Relaxed structures: In7PAs6

One point defect at a time was put into In7PAs6: As vacancy (site 2 of 2); In vacancy (site 1 of 3). The perfect cell has 28 atoms. Its lattice was held, and the atoms relaxed.

In7PAs6 (R3), relaxed in r2SCAN:
{"group": "R3", "cell": {"a": 11.372, "c": 10.528}, "sites": [["As", "9b", 0.0485, 0.2387, 0.6683], ["As", "9b", 0.1434, 0.7151, 0.9983], ["In", "3a", 0, 0, 0.2442], ["In", "9b", 0.046, 0.2327, 0.9194], ["In", "9b", 0.1438, 0.7149, 0.2492], ["P", "3a", 0, 0, 0.0001]]}

A neutral As vacancy (site 2 of 2) in In7PAs6 (R3), 28-atom cell, relaxed in r2SCAN:
27
Lattice="5.686 3.2828 -7.0189 -5.686 3.2828 -7.0189 0 6.5657 7.0189" pbc="T T T"
In 0.929 4.553 -9.7
In -2.064 5.978 -9.663
In 0.924 8.947 -9.706
As 1.569 4.694 -7.062
As -2.429 6.059 -6.999
As 0.828 8.865 -7.006
In -0.81 10.834 -6.583
In 4.046 5.132 -6.197
In -3.281 3.722 -6.085
In -0.025 6.519 -6.018
As 4.126 5.179 -3.541
P -0.018 6.539 -3.46
As 1.005 2.359 -3.405
As -3.327 3.572 -3.444
As -3.923 8.085 -3.449
As 3.085 9.476 -3.432
In 2.395 7.013 -2.708
In -0.808 4.197 -2.634
In -1.348 8.635 -2.649
P 0.011 0.042 -0.012
As -0.807 4.229 0.018
As 2.371 7.049 -0.015
As -1.611 8.452 0.014
In 1.647 4.673 0.921
In -2.429 6.113 0.947
In 0.795 8.962 0.988
In -0.047 6.613 4.388

A neutral As vacancy (site 2 of 2) in In7PAs6 (R3), 28-atom cell, relaxed in PBEsol:
27
Lattice="5.666 3.2713 -6.9936 -5.666 3.2713 -6.9936 0 6.5426 6.9936" pbc="T T T"
In 0.933 4.533 -9.683
In 0.914 8.91 -9.669
In -2.061 5.912 -9.641
As 1.572 4.682 -7.049
As -2.411 6.034 -6.983
As 0.828 8.832 -6.98
In -0.801 10.801 -6.529
In 4.039 5.108 -6.178
In -3.272 3.716 -6.059
In -0.018 6.496 -5.992
As 4.106 5.132 -3.528
As 0.994 2.357 -3.389
As -3.312 3.552 -3.424
P -0.025 6.542 -3.441
As -3.919 8.055 -3.443
As 3.071 9.442 -3.422
In 2.391 6.981 -2.698
In -0.804 4.202 -2.621
In -1.375 8.617 -2.632
P 0.018 0.045 -0.013
As -0.799 4.214 0.022
As 2.365 7.031 -0.016
As -1.603 8.431 0.019
In 1.65 4.661 0.906
In -2.419 6.09 0.938
In 0.797 8.939 0.983
In -0.054 6.591 4.377

A neutral In vacancy (site 1 of 3) in In7PAs6 (R3), 28-atom cell, relaxed in r2SCAN:
{"group": "R3", "cell": {"a": 11.372, "c": 21.057}, "sites": [["As", "9b", 0.042, 0.2109, 0.6624], ["As", "9b", 0.0489, 0.2398, 0.1657], ["As", "9b", 0.1431, 0.7164, 0.0002], ["As", "9b", 0.1432, 0.7146, 0.5015], ["In", "3a", 0, 0, 0.123], ["In", "9b", 0.0476, 0.2368, 0.7878], ["In", "9b", 0.051, 0.2471, 0.2926], ["In", "9b", 0.1502, 0.724, 0.6286], ["In", "9b", 0.1502, 0.7098, 0.1275], ["P", "3a", 0, 0, 0.0005], ["P", "3a", 0, 0, 0.506]]}

A neutral In vacancy (site 1 of 3) in In7PAs6 (R3), 28-atom cell, relaxed in PBEsol:
{"group": "R3", "cell": {"a": 11.332, "c": 20.981}, "sites": [["As", "9b", 0.0404, 0.2022, 0.6609], ["As", "9b", 0.0489, 0.2405, 0.1654], ["As", "9b", 0.143, 0.7147, 0.5015], ["As", "9b", 0.1438, 0.7171, 0.0004], ["In", "3a", 0, 0, 0.1229], ["In", "9b", 0.0474, 0.2364, 0.7867], ["In", "9b", 0.0522, 0.2495, 0.2927], ["In", "9b", 0.1505, 0.7259, 0.6291], ["In", "9b", 0.1519, 0.7091, 0.1278], ["P", "3a", 0, 0, 0.0003], ["P", "3a", 0, 0, 0.5105]]}
